Relaxed structures: GaAl5As6

The amount of Mg in GaAl5As6 was varied, by putting it in place of one Al atom (site 1 of 3) in cells of 24 and 12 atoms. In each cell the atoms and the lattice relaxed.

Mg substituting for Al (site 1 of 3) in GaAl5As6 (Pmm2), 10% Mg, relaxed in PBE (VASP):
24
Lattice="-4.0679 -0.001 -5.7782 4.0679 -0.001 -5.7782 0 -12.1932 -0.0023" pbc="T T T"
Ga 0 -6.106 -11.553
Al 0 -2.025 -11.555
As 0 -12.188 -10.115
As 0 -8.145 -10.112
As 0 -4.059 -10.104
Al -2.029 -4.061 -8.657
Al 2.029 -4.061 -8.657
As -2.091 -10.164 -7.3
As 2.091 -10.164 -7.3
As -2.023 -6.089 -7.215
As 2.023 -6.089 -7.215
As -2.025 -2.04 -7.205
As 2.025 -2.04 -7.205
Mg 0 -10.168 -5.775
Ga 0 -6.071 -5.76
Al 0 -2.057 -5.769
As 0 -8.037 -4.297
As 0 -4.057 -4.304
As 0 -0.106 -4.299
Al -2.017 -8.117 -2.896
Al 2.017 -8.117 -2.896
Al -2.015 -0.016 -2.899
Al 2.015 -0.016 -2.899
Al 0 -10.163 -0.046

Mg substituting for Al (site 1 of 3) in GaAl5As6 (Pmm2), 20% Mg, relaxed in PBE (VASP):
12
Lattice="-4.0192 0 0 0 -0.0017 -5.8497 0 -12.3511 -0.0036" pbc="T T T"
Mg 0 -10.302 -5.813
Ga 0 -6.131 -5.807
Al 0 -2.102 -5.82
As 0 -8.131 -4.375
As 0 -4.109 -4.352
As 0 -0.118 -4.376
Al -2.01 -8.158 -2.943
Al -2.01 -4.109 -2.886
Al -2.01 -0.082 -2.95
As -2.01 -10.296 -1.704
As -2.01 -6.145 -1.438
As -2.01 -2.085 -1.428
